Relaxed structures: Mg2STe

Hydrostatic pressure was applied to Mg2STe. The atoms and the lattice relaxed at each pressure.

Mg2STe (I-42d), relaxed in r2SCAN (VASP):
{"group": "I-42d", "cell": {"a": 6.066, "c": 11.993}, "sites": [["Mg", "8d", 0.2064, 0.75, 0.625], ["S", "4b", 0, 0, 0.5], ["Te", "4a", 0, 0, 0]]}

Mg2STe (I-42d), relaxed in vdW-DF3-opt2 (Quantum ESPRESSO):
{"group": "I-42d", "cell": {"a": 6.074, "c": 12.006}, "sites": [["Mg", "8d", 0.2063, 0.75, 0.625], ["S", "4b", 0, 0, 0.5], ["Te", "4a", 0, 0, 0]]}

Mg2STe (I-42d), relaxed in TPSS (VASP):
{"group": "I-42d", "cell": {"a": 6.105, "c": 12.045}, "sites": [["Mg", "8d", 0.2055, 0.75, 0.625], ["S", "4b", 0, 0, 0.5], ["Te", "4a", 0, 0, 0]]}

Mg2STe (I-42d), relaxed in r2SCAN0 (VASP):
{"group": "I-42d", "cell": {"a": 6.045, "c": 11.949}, "sites": [["Mg", "8d", 0.2067, 0.75, 0.625], ["S", "4b", 0, 0, 0.5], ["Te", "4a", 0, 0, 0]]}

Mg2STe (I-42d), relaxed in vdW-DF-C09 (SIESTA):
{"group": "I-42d", "cell": {"a": 6.104, "c": 12.061}, "sites": [["Mg", "8d", 0.2073, 0.75, 0.625], ["S", "4b", 0, 0, 0.5], ["Te", "4a", 0, 0, 0]]}

Mg2STe (I-42d), at 1 GPa, relaxed in r2SCAN (VASP):
{"group": "I-42d", "cell": {"a": 6.026, "c": 11.914}, "sites": [["Mg", "8d", 0.2061, 0.75, 0.625], ["S", "4b", 0, 0, 0.5], ["Te", "4a", 0, 0, 0]]}

Mg2STe (I-42d), at 1 GPa, relaxed in PBEsol (VASP):
{"group": "I-42d", "cell": {"a": 6.018, "c": 11.856}, "sites": [["Mg", "8d", 0.2057, 0.75, 0.625], ["S", "4b", 0, 0, 0.5], ["Te", "4a", 0, 0, 0]]}

Mg2STe (I-42d), at 1 GPa, relaxed in vdW-DF3-opt2 (Quantum ESPRESSO):
{"group": "I-42d", "cell": {"a": 6.032, "c": 11.92}, "sites": [["Mg", "8d", 0.206, 0.75, 0.625], ["S", "4b", 0, 0, 0.5], ["Te", "4a", 0, 0, 0]]}

Mg2STe (I-42d), at 1 GPa, relaxed in HSE06 (VASP):
{"group": "I-42d", "cell": {"a": 6.03, "c": 11.899}, "sites": [["Mg", "8d", 0.2063, 0.75, 0.625], ["S", "4b", 0, 0, 0.5], ["Te", "4a", 0, 0, 0]]}

Mg2STe (I-42d), at 1 GPa, relaxed in r2SCAN0 (VASP):
{"group": "I-42d", "cell": {"a": 6.006, "c": 11.873}, "sites": [["Mg", "8d", 0.2064, 0.75, 0.625], ["S", "4b", 0, 0, 0.5], ["Te", "4a", 0, 0, 0]]}

Mg2STe (I-42d), at 1 GPa, relaxed in vdW-DF-C09 (SIESTA):
{"group": "I-42d", "cell": {"a": 6.055, "c": 11.999}, "sites": [["Mg", "8d", 0.2071, 0.75, 0.625], ["S", "4b", 0, 0, 0.5], ["Te", "4a", 0, 0, 0]]}

Mg2STe (I-42d), at 2 GPa, relaxed in r2SCAN (VASP):
{"group": "I-42d", "cell": {"a": 5.989, "c": 11.84}, "sites": [["Mg", "8d", 0.2059, 0.75, 0.625], ["S", "4b", 0, 0, 0.5], ["Te", "4a", 0, 0, 0]]}

Mg2STe (I-42d), at 2 GPa, relaxed in PBEsol (VASP):
{"group": "I-42d", "cell": {"a": 5.98, "c": 11.777}, "sites": [["Mg", "8d", 0.2055, 0.75, 0.625], ["S", "4b", 0, 0, 0.5], ["Te", "4a", 0, 0, 0]]}

Mg2STe (I-42d), at 2 GPa, relaxed in vdW-DF3-opt2 (Quantum ESPRESSO):
{"group": "I-42d", "cell": {"a": 5.993, "c": 11.842}, "sites": [["Mg", "8d", 0.2058, 0.75, 0.625], ["S", "4b", 0, 0, 0.5], ["Te", "4a", 0, 0, 0]]}

Mg2STe (I-42d), at 2 GPa, relaxed in HSE06 (VASP):
{"group": "I-42d", "cell": {"a": 5.991, "c": 11.821}, "sites": [["Mg", "8d", 0.2061, 0.75, 0.625], ["S", "4b", 0, 0, 0.5], ["Te", "4a", 0, 0, 0]]}

Mg2STe (I-42d), at 2 GPa, relaxed in r2SCAN0 (VASP):
{"group": "I-42d", "cell": {"a": 5.97, "c": 11.802}, "sites": [["Mg", "8d", 0.2063, 0.75, 0.625], ["S", "4b", 0, 0, 0.5], ["Te", "4a", 0, 0, 0]]}

Mg2STe (I-42d), at 2 GPa, relaxed in vdW-DF-C09 (SIESTA):
{"group": "I-42d", "cell": {"a": 6.017, "c": 11.905}, "sites": [["Mg", "8d", 0.2068, 0.75, 0.625], ["S", "4b", 0, 0, 0.5], ["Te", "4a", 0, 0, 0]]}

Mg2STe (I-42d), at 3 GPa, relaxed in r2SCAN (VASP):
{"group": "I-42d", "cell": {"a": 5.954, "c": 11.772}, "sites": [["Mg", "8d", 0.2058, 0.75, 0.625], ["S", "4b", 0, 0, 0.5], ["Te", "4a", 0, 0, 0]]}

Mg2STe (I-42d), at 3 GPa, relaxed in PBEsol (VASP):
{"group": "I-42d", "cell": {"a": 5.945, "c": 11.708}, "sites": [["Mg", "8d", 0.2053, 0.75, 0.625], ["S", "4b", 0, 0, 0.5], ["Te", "4a", 0, 0, 0]]}

Mg2STe (I-42d), at 3 GPa, relaxed in vdW-DF3-opt2 (Quantum ESPRESSO):
{"group": "I-42d", "cell": {"a": 5.956, "c": 11.771}, "sites": [["Mg", "8d", 0.2056, 0.75, 0.625], ["S", "4b", 0, 0, 0.5], ["Te", "4a", 0, 0, 0]]}

Mg2STe (I-42d), at 3 GPa, relaxed in TPSS (VASP):
{"group": "I-42d", "cell": {"a": 5.986, "c": 11.801}, "sites": [["Mg", "8d", 0.2048, 0.75, 0.625], ["S", "4b", 0, 0, 0.5], ["Te", "4a", 0, 0, 0]]}

Mg2STe (I-42d), at 3 GPa, relaxed in HSE06 (VASP):
{"group": "I-42d", "cell": {"a": 5.956, "c": 11.756}, "sites": [["Mg", "8d", 0.2059, 0.75, 0.625], ["S", "4b", 0, 0, 0.5], ["Te", "4a", 0, 0, 0]]}

Mg2STe (I-42d), at 3 GPa, relaxed in r2SCAN0 (VASP):
{"group": "I-42d", "cell": {"a": 5.937, "c": 11.737}, "sites": [["Mg", "8d", 0.2061, 0.75, 0.625], ["S", "4b", 0, 0, 0.5], ["Te", "4a", 0, 0, 0]]}

Mg2STe (I-42d), at 3 GPa, relaxed in vdW-DF-C09 (SIESTA):
{"group": "I-42d", "cell": {"a": 5.976, "c": 11.855}, "sites": [["Mg", "8d", 0.2066, 0.75, 0.625], ["S", "4b", 0, 0, 0.5], ["Te", "4a", 0, 0, 0]]}
